CdTiO2Se (P4/mmm)

This crystal was modelled from CdTiO2S (P4/mmm; itself made from CdTiO3 by substitution) by replacing S by Se.

GPAW relaxed the cell in PBEsol, with GPAW's PBE PAW data sets, plane waves to 800 eV, Gaussian smearing of 0.1 eV. A copy was also relaxed with the machine-learned potential MACE-MPA-0.

Computing times, on virtual CPUs of a shared server
Method | k-points | One run
PBEsol (GPAW) | 9×9×7 | 2.1 min on 2 CPUs
r2SCAN (VASP) | 9×9×7 | not given
MACE-MPA-0 | n/a | under 1 s on 1 CPU
One run is the wall time to compute the 5-atom cell from scratch, at fixed geometry with those k-points, plus any analysis of its bands, orbitals and charges, which differs between methods.

A machine-learned potential finds that this structure, once disturbed, distorts and gains at least 118 meV per atom. The density of states is a broadened average over interpolated bands, and can be 20% or more from the value at the Fermi level itself.

Property | PBEsol | MACE-MPA-0
Formation energy (eV/atom) | −1.654 | −1.704
Volume per atom (Å³) | 15.47 | 15.98
Bulk modulus (GPa) | n/a | 97
Density of states at E_F (states/eV per atom) | 0.16 | n/a
Shear modulus (GPa) | n/a | 49
Debye temperature from elasticity (K) | n/a | 390
Highest phonon at Γ (cm⁻¹) | n/a | 404

It has no band gap in PBEsol, and the states at the Fermi level are mainly O p.

At 0 K, local-orbital RPBE in the program SIESTA finds it unstable, with imaginary vibration at the zone centre (down to 313i cm⁻¹).

The crystal is tetragonal (P4/mmm). Its primitive cell in fractional coordinates:
a, b, c = 3.804, 3.804, 5.345 Å; α, β, γ = 90°, 90°, 90°
O 0.5 0 0.5
O 0 0.5 0.5
Se 0.5 0.5 0
Ti 0.5 0.5 0.5
Cd 0 0 0